CsZr2As2 (I4/mmm)

CsZr2As2 was modelled from CsNb2As2 (I4/mmm; itself made from CsFe2As2 by substitution) by replacing Nb by Zr.

Method
We optimised the atoms and lattice with plane-wave PBEsol in VASP, keeping the symmetry. For comparison we relaxed it with the machine-learned potential PET-OMat-S.

Computing times, on virtual CPUs of a shared server
Method | k-points | One run
PBEsol (VASP) | 9×9×9 | 2.6 min on 1 CPU
PET-OMat-S | n/a | under 1 s on 1 CPU
One run is the wall time to compute the 5-atom cell from scratch, at fixed geometry with those k-points, plus any analysis of its bands, orbitals and charges, which differs between methods.

The density of states is a broadened average over interpolated bands, and can be 20% or more from the value at the Fermi level itself.

Structure
data_CsZr2As2
_symmetry_space_group_name_H-M 'I4/mmm'
_symmetry_Int_Tables_number 139
_cell_length_a 4.545
_cell_length_b 4.545
_cell_length_c 15.012
_cell_angle_alpha 90
_cell_angle_beta 90
_cell_angle_gamma 90
loop_
_atom_site_label
_atom_site_fract_x
_atom_site_fract_y
_atom_site_fract_z
As1 0 0 0.3442
Zr1 0 0.5 0.25
Cs1 0 0 0

Properties
Method | Formation energy (eV/atom) | Volume per atom (Å³) | Bulk modulus (GPa) | Density of states at E_F (states/eV per atom)
PBEsol | −0.705 | 31.01 | n/a | 0.57
PET-OMat-S | −0.722 | 32.87 | 26 | n/a

It has no band gap in PBEsol, and the states at the Fermi level are mainly Zr d.

Stability
At 0 K, PET-OMat-S finds no imaginary vibration in a supercell of 40 atoms.